Relaxed structures: Ca2NiP

In Ca2NiP, every Ca atom was replaced by Sr or Y. Each began in the structure of Ca2NiP, and the atoms and the lattice relaxed within its symmetry.

Ca2NiP (Amm2), relaxed in PBEsol (our DFT code):
{"group": "Amm2", "cell": {"a": 4.06, "b": 4.258, "c": 9.74}, "sites": [["Ca", "2a", 0, 0, 0.0012], ["Ca", "2b", 0.5, 0, 0.7119], ["Ni", "2a", 0, 0, 0.3138], ["P", "2b", 0.5, 0, 0.4054]]}

Ca2NiP (Amm2), relaxed in LDA (VASP):
{"group": "Amm2", "cell": {"a": 4.026, "b": 4.203, "c": 9.56}, "sites": [["Ca", "2a", 0, 0, 0.0018], ["Ca", "2b", 0.5, 0, 0.7117], ["Ni", "2a", 0, 0, 0.3126], ["P", "2b", 0.5, 0, 0.4061]]}

Ca2NiP (Amm2), relaxed in mBEEF (VASP):
{"group": "Amm2", "cell": {"a": 4.128, "b": 4.32, "c": 9.968}, "sites": [["Ca", "2a", 0, 0, 0.9994], ["Ca", "2b", 0.5, 0, 0.7131], ["Ni", "2a", 0, 0, 0.3133], ["P", "2b", 0.5, 0, 0.4065]]}

Sr2NiP (Amm2), relaxed in PBEsol (our DFT code):
{"group": "Amm2", "cell": {"a": 4.153, "b": 4.493, "c": 10.482}, "sites": [["Ni", "2a", 0, 0, 0.3198], ["P", "2b", 0.5, 0, 0.4023], ["Sr", "2a", 0, 0, 0.9985], ["Sr", "2b", 0.5, 0, 0.7117]]}

Sr2NiP (Amm2), relaxed in LDA (VASP):
{"group": "Amm2", "cell": {"a": 4.12, "b": 4.466, "c": 10.243}, "sites": [["Ni", "2a", 0, 0, 0.3189], ["P", "2b", 0.5, 0, 0.4024], ["Sr", "2a", 0, 0, 0.0002], ["Sr", "2b", 0.5, 0, 0.7107]]}

Y2NiP (Amm2), relaxed in LDA (VASP):
{"group": "Amm2", "cell": {"a": 3.901, "b": 3.829, "c": 10.211}, "sites": [["Ni", "2a", 0, 0, 0.7094], ["P", "2b", 0.5, 0, 0.5724], ["Y", "2a", 0, 0, 0.0027], ["Y", "2b", 0.5, 0, 0.2832]]}

Y2NiP (Amm2), relaxed in mBEEF (VASP):
{"group": "Amm2", "cell": {"a": 3.991, "b": 3.905, "c": 10.449}, "sites": [["Ni", "2a", 0, 0, 0.7148], ["P", "2b", 0.5, 0, 0.5703], ["Y", "2a", 0, 0, 0.0027], ["Y", "2b", 0.5, 0, 0.2799]]}

Sr2NiP (Amm2), held on the lattice of Ca2NiP, relaxed in r2SCAN (our DFT code):
{"group": "Amm2", "cell": {"a": 4.102, "b": 4.314, "c": 9.784}, "sites": [["Ni", "2a", 0, 0, 0.3152], ["P", "2b", 0.5, 0, 0.4048], ["Sr", "2a", 0, 0, 0.0048], ["Sr", "2b", 0.5, 0, 0.7076]]}

Sr2NiP (Amm2), held on the lattice of Ca2NiP, relaxed in PBEsol (our DFT code):
{"group": "Amm2", "cell": {"a": 4.06, "b": 4.258, "c": 9.74}, "sites": [["Ni", "2a", 0, 0, 0.3139], ["P", "2b", 0.5, 0, 0.4052], ["Sr", "2a", 0, 0, 0.0055], ["Sr", "2b", 0.5, 0, 0.7077]]}

Sr2NiP (Amm2), held on the lattice of Ca2NiP, relaxed in LDA (VASP):
{"group": "Amm2", "cell": {"a": 4.026, "b": 4.204, "c": 9.556}, "sites": [["Ni", "2a", 0, 0, 0.3132], ["P", "2b", 0.5, 0, 0.405], ["Sr", "2a", 0, 0, 0.0073], ["Sr", "2b", 0.5, 0, 0.7068]]}
